Orthorhombic TiTaCo3Al3 from first principles

This crystal was built from TiTaCu3Al3 (Pmm2; itself made from TiTaAl6 by substitution) by replacing Cu by Co.

Method
PBEsol: plane-wave DFT, gave the structure
MACE-MPA-0: machine-learned potential, relaxed for itself
r2SCAN: meta-GGA DFT, relaxed for itself

Computing times, on virtual CPUs of a shared Intel Xeon (Granite Rapids) server
Method | k-points | One run
PBEsol | 10×10×5 | 2.4 min on 1 CPU
r2SCAN | 10×10×5 | 2.7 min on 2 CPUs
MACE-MPA-0 | n/a | under 1 s on 1 CPU
One run is the wall time to compute the 8-atom cell from scratch, at fixed geometry with those k-points, plus any analysis of its bands, orbitals and charges, which differs between methods.

A machine-learned potential finds that this structure, once disturbed, distorts and gains at least 36 meV per atom. The density of states is a broadened average over interpolated bands, and can be 20% or more from the value at the Fermi level itself. The properties listed below are for a state with no moment on Co.

Properties
Property | PBEsol | MACE-MPA-0 | r2SCAN
Formation energy (eV/atom) | −0.222 | −0.275 | −0.133
Volume per atom (Å³) | 13.25 | 13.59 | 13.38
Density of states at E_F (states/eV per atom) | 0.91 | n/a | 0.81

It has no band gap in PBEsol, and the states at the Fermi level are mainly Co d and Ta d. The force field EAM has no result, as it relaxes the parent to another structure.

Stability
At 0 K, MACE-MPA-0 finds it unstable against strain.

Structure
Orthorhombic, Pmm2 (No. 25), with a = 3.639 Å, b = 3.789 Å, c = 7.687 Å
Al 1b (0, 1/2, 0.252), 1c (1/2, 0, 0.740), 1c (1/2, 0, 0.255)
Ti 1d (1/2, 1/2, 0.515)
Co 1d (1/2, 1/2, 0.018), 1a (0, 0, 0.486), 1b (0, 1/2, 0.747)
Ta 1a (0, 0, 0.987)